MgHg5Se6 (R32)

MgHg5Se6 was built from MgCd5Se6 (R3; itself made from CdSe by substitution) by replacing Cd by Pb, then replacing Pb by Hg.

How was it computed?
Structure relaxed by r2SCAN in the program VASP. Also run on that structure: MGGAC (VASP). Relaxed separately: PBEsol (GPAW).

Computing times, on virtual CPUs of a shared AMD EPYC server
Method | k-points | One run
r2SCAN (VASP) | 5×5×5 | not given
PBEsol (GPAW) | 5×5×5 | 4.3 min on 8 CPUs
MGGAC (VASP) | 5×5×5 | not given
LAK (VASP) | 5×5×5 | not given
One run is the wall time to compute the 12-atom cell from scratch, at fixed geometry with those k-points, plus any analysis of its bands, orbitals and charges, which differs between methods.

A machine-learned potential finds that this structure, once disturbed, distorts and gains at least 40 meV per atom. Spin-orbit coupling is left out of the properties listed below, though the crystal holds Hg. Optical values are for the mean permittivity over polarisations, from direct transitions, broadened by 0.1 eV or more, and lack excitons, local fields and phonons. They have a k-mesh of their own, which can leave them a few per cent off. The onset of absorption is not the band gap. In tests on known crystals, it was typically 23% too low in PBEsol and 8% too low in r2SCAN. They have a k-mesh of their own (8×8×8), which can leave them a few per cent off. MGGAC is a meta-GGA whose exchange comes from a model hole and depends on the kinetic energy density alone.

What does the calculation predict?
Property | r2SCAN | PBEsol | MGGAC
Band gap (eV) | 0.00 | 0.00 | 0.64
Formation energy (eV/atom) | −0.349 | −0.301 | n/a
Volume per atom (Å³) | 28.96 | 28.04 | n/a
Onset of strong absorption (10 per μm), in eV | n/a | n/a | 2.01
Reflectance at 589 nm (%) | 31.0 | 34.0 | 25.8

It has no band gap in r2SCAN.

What is known of its stability?
At 0 K, the machine-learned potential MACE-MPA-0 finds it unstable, with imaginary vibration at the zone centre (down to 68i cm⁻¹).

Where are the atoms?
The crystal is trigonal (R32). Its primitive cell in POSCAR format:
MgHg5Se6
1.0
3.9033 2.2536 6.5849
-3.9033 2.2536 6.5849
0 -4.5071 6.5849
Mg Se Hg
1 6 5
Direct
0.3126 0.3126 0.3126
0.3126 0.9777 0.6476
0.172 0.172 0.172
0.6476 0.3126 0.9777
0.4533 0.4533 0.4533
0.9777 0.6476 0.3126
0.8126 0.8126 0.8126
0.1538 0.8126 0.4715
0.4715 0.1538 0.8126
0.6588 0.6588 0.6588
0.8126 0.4715 0.1538
0.9665 0.9665 0.9665